Computed properties of Cs2Al2As2S (C2/m)

This crystal was modelled from Cs2Al2P2S (C2/m) by replacing P by As.

How was it computed?
We optimised the atoms and lattice with plane-wave r2SCAN in our DFT code, keeping the symmetry. We then ran the hybrid HSE06 (our DFT code) on the result. For comparison we relaxed it with PBEsol (our DFT code).

Computing times, on virtual CPUs of a shared AMD EPYC server
Method | k-points | One run
r2SCAN (our DFT code) | 7×7×7 | 86 s on 1 CPU
PBEsol (our DFT code) | 7×7×7 | 53 s on 1 CPU
mBJ (VASP) | 7×7×7 | not given
TM (VASP) | 7×7×7 | not given
PBEsol0 (VASP) | 4×4×4 | not given
HSE06 (our DFT code) | 4×4×4 | 58 s on 2 CPUs
RPA@r2SCAN (VASP) | n/a | not given
One run is the wall time to compute the 7-atom cell from scratch, at fixed geometry with those k-points, plus any analysis of its bands, orbitals and charges, which differs between methods. The RPA's time for a cell covers about twenty starts of its program, on the primitive cell and several k-meshes, which count as one run.

The formation energy's elemental references include the S8 molecule.

Where are the atoms?
The crystal is monoclinic (C2/m). Its primitive cell in JSON:
{"lattice_angstrom": [[-4.0838, 0.0, 0.0], [2.0419, 6.6413, -0.0267], [2.0419, 2.1302, -7.6504]], "species": ["Al", "Al", "As", "As", "S", "Cs", "Cs"], "fractional": [[0.8122, 0.6789, 0.9455], [0.1878, 0.3211, 0.0545], [0.7984, 0.3795, 0.2174], [0.2016, 0.6205, 0.7826], [0.0, 0.0, 0.0], [0.5716, 0.793, 0.3501], [0.4284, 0.207, 0.6499]]}

Al has 3 As at 2.50 to 2.51 and 1 S at 2.29 Å.

What is known of its stability?
At 0 K, r2SCAN finds no imaginary vibration at the zone centre. The RPA's numerical error is about 5 meV per atom in a crystal with a clear gap and 15 in one without, or at times three times that, so it doesn't resolve smaller differences. In RPA@r2SCAN (VASP), at the r2SCAN geometry, this crystal's formation energy from the elements is −1.008 eV/atom.

What does the calculation predict?
Property | r2SCAN | HSE06 | PBEsol
Band gap (eV) | 2.02 | 2.30 | 1.57
Formation energy (eV/atom) | −0.970 | n/a | −0.793
Volume per atom (Å³) | 29.61 | n/a | 28.74
Mean static permittivity | 9.8 | n/a | 11.1
Bulk modulus (GPa) | n/a | n/a | 28
Harmonic-mean hole mass (m_e) | 0.53 | n/a | 0.48

In r2SCAN the gap is indirect; the valence edge is mainly As p. The hybrid PBEsol0 in the program VASP disagrees on the band gap, giving 2.96 eV.